Computed properties of AcZn2PAs3N (Cm)

AcZn2PAs3N was built from AcZn2PN4 (I-42m) by replacing 75% of the N by As in an ordered pattern.

We optimised the atoms and lattice with plane-wave r2SCAN in our DFT code, keeping the symmetry. We then ran the hybrid HSE06 (our DFT code) and the hybrid HISS+SOC (our DFT code) on the result. For comparison we relaxed it with PBEsol (our DFT code).

Computing times, on virtual CPUs of a shared AMD EPYC server
Method | k-points | One run
r2SCAN (our DFT code) | 9×9×9 | 2.4 min on 4 CPUs
r2SCAN (VASP) | 9×9×9 | not given
PBEsol (our DFT code) | 9×9×9 | 3.5 min on 2 CPUs
HSE06 (our DFT code) | 5×5×5 | 69 s on 6 CPUs
HISS+SOC (our DFT code) | 5×5×5 | 12 min on 16 CPUs
One run is the wall time to compute the 8-atom cell from scratch, at fixed geometry with those k-points, plus any analysis of its bands, orbitals and charges, which differs between methods.

A machine-learned potential finds that this structure, once disturbed, distorts and gains at least 16 meV per atom. The formation energy's elemental references include orthorhombic P. HISS is a doubly range-separated hybrid on PBE, with exact exchange only at middle range.

The crystal is monoclinic (Cm). Its primitive cell in extended XYZ format, in Å:
8
Lattice="-2.9856 -4.3639 -3.2987 3.2987 -4.3639 2.9856 -3.2445 4.5959 3.2445" pbc="T T T"
As -0.98 -2.955 0.98
As -1.733 -1.046 4.319
As -4.319 -1.046 1.733
N -1.889 1.223 1.889
P -2.87 0.347 2.87
Zn -3.381 -2.187 -0.255
Zn 0.255 -2.187 3.381
Ac -0.21 0.283 0.21

Zn has 2 As at 2.47 to 2.48 and 1 N at 2.12 Å.

Property | Method and value
Band gap (eV) | r2SCAN gives 0.58, HSE06 gives 0.84, PBEsol gives 0.27, HISS+SOC gives 1.06
Formation energy (eV/atom) | r2SCAN gives −0.532, PBEsol gives −0.408
Volume per atom (Å³) | r2SCAN gives 21.11, PBEsol gives 20.64
Harmonic-mean hole mass (m_e) | r2SCAN gives 0.47

In r2SCAN the gap is indirect; the valence edge is mainly As p.

At 0 K, the machine-learned potential PET-OMat-S finds it unstable against strain.